Relaxed structures: PbSnI4

In PbSnI4, one Sn atom in 4 was replaced by Al, Sb or Bi. All runs used one cell of 24 atoms, in which the atoms and the lattice relaxed.

Al substituting for Sn in PbSnI4 (R-3m), 1 in 4, spin-polarized, relaxed in PBE+D3(BJ) (VASP):
{"group": "R-3m", "cell": {"a": 8.939, "c": 41.901}, "sites": [["Al", "3a", 0, 0, 0], ["I", "6c", 0, 0, 0.2135], ["I", "6c", 0, 0, 0.3777], ["I", "18h", 0.0002, 0.5001, 0.7871], ["I", "18h", 0.0232, 0.5116, 0.625], ["Pb", "3b", 0, 0, 0.5], ["Pb", "9d", 0, 0.5, 0.5], ["Sn", "9e", 0, 0.5, 0]]}

Sb substituting for Sn in PbSnI4 (R-3m), 1 in 4, spin-polarized, relaxed in PBE+D3(BJ) (VASP):
{"group": "R-3m", "cell": {"a": 9.112, "c": 41.363}, "sites": [["I", "6c", 0, 0, 0.2127], ["I", "6c", 0, 0, 0.3772], ["I", "18h", 0.0002, 0.5001, 0.7876], ["I", "18h", 0.0049, 0.5024, 0.624], ["Pb", "3b", 0, 0, 0.5], ["Pb", "9d", 0, 0.5, 0.5], ["Sb", "3a", 0, 0, 0], ["Sn", "9e", 0, 0.5, 0]]}

Bi substituting for Sn in PbSnI4 (R-3m), 1 in 4, spin-polarized, relaxed in PBE+D3(BJ) (VASP):
{"group": "R-3m", "cell": {"a": 9.147, "c": 41.31}, "sites": [["Bi", "3a", 0, 0, 0], ["I", "6c", 0, 0, 0.2124], ["I", "6c", 0, 0, 0.3771], ["I", "18h", 0.0001, 0.5, 0.3765], ["I", "18h", 0.0001, 0.5001, 0.7878], ["Pb", "3b", 0, 0, 0.5], ["Pb", "9d", 0, 0.5, 0.5], ["Sn", "9e", 0, 0.5, 0]]}
